PbGeSi14 (P-4m2)

PbGeSi14 was modelled from SnGeSi14 (P-4m2; itself made from GeSi7 by substitution) by replacing Sn by Pb.

Structure relaxed by r2SCAN in the program VASP. Also run on that structure: PW91 (GPAW). Relaxed separately: PBEsol (VASP) and the machine-learned potential PET-OMat-S.

Computing times, on virtual CPUs of a shared server
Method | k-points | One run
r2SCAN (VASP) | 3×3×4 | not given
r2SCAN (GPAW) | 3×3×4 | 10 min on 4 CPUs
PBEsol (VASP) | 3×3×4 | not given
PW91 (GPAW) | 3×3×4 | 3 min on 2 CPUs
rSCAN (VASP) | 3×3×4 | not given
PET-OMat-S | n/a | under 1 s on 1 CPU
One run is the wall time to compute the 16-atom cell from scratch, at fixed geometry with those k-points, plus any analysis of its bands, orbitals and charges, which differs between methods.

Spin-orbit coupling is left out of the properties listed below, though the crystal holds Pb.

Property | r2SCAN | PBEsol | PET-OMat-S | PW91
Band gap (eV) | 0.20 | 0.00 | n/a | 0.07
Formation energy (eV/atom) | 0.089 | 0.091 | 0.092 | n/a
Volume per atom (Å³) | 21.21 | 21.12 | 21.59 | n/a
Bulk modulus (GPa) | n/a | n/a | 78 | n/a

The r2SCAN gap is so narrow that the bands may be crossed or inverted. The tight-binding model GFN1-xTB disagrees on the volume per atom, giving 23.15 Å³.

At 0 K, PET-OMat-S finds no imaginary vibration in a supercell of 32 atoms. In r2SCAN it is unstable against its elements.

The crystal is tetragonal (P-4m2). Its primitive cell in extended XYZ format, in Å:
16
Lattice="0 -7.8339 0 7.8339 0 0 0 0 5.529" pbc="T T T"
Si 0 -1.955 4.165
Si 0 -3.917 0.013
Si 1.92 -1.92 2.765
Si 5.914 -1.92 2.765
Si 6.014 -3.917 1.5
Si 1.82 -3.917 1.5
Si 0 -5.879 4.165
Si 3.917 -6.014 4.029
Si 3.917 0 5.516
Si 5.914 -5.914 2.765
Si 1.92 -5.914 2.765
Si 1.955 0 1.364
Si 5.879 0 1.364
Si 3.917 -1.82 4.029
Ge 0 0 0
Pb 3.917 -3.917 0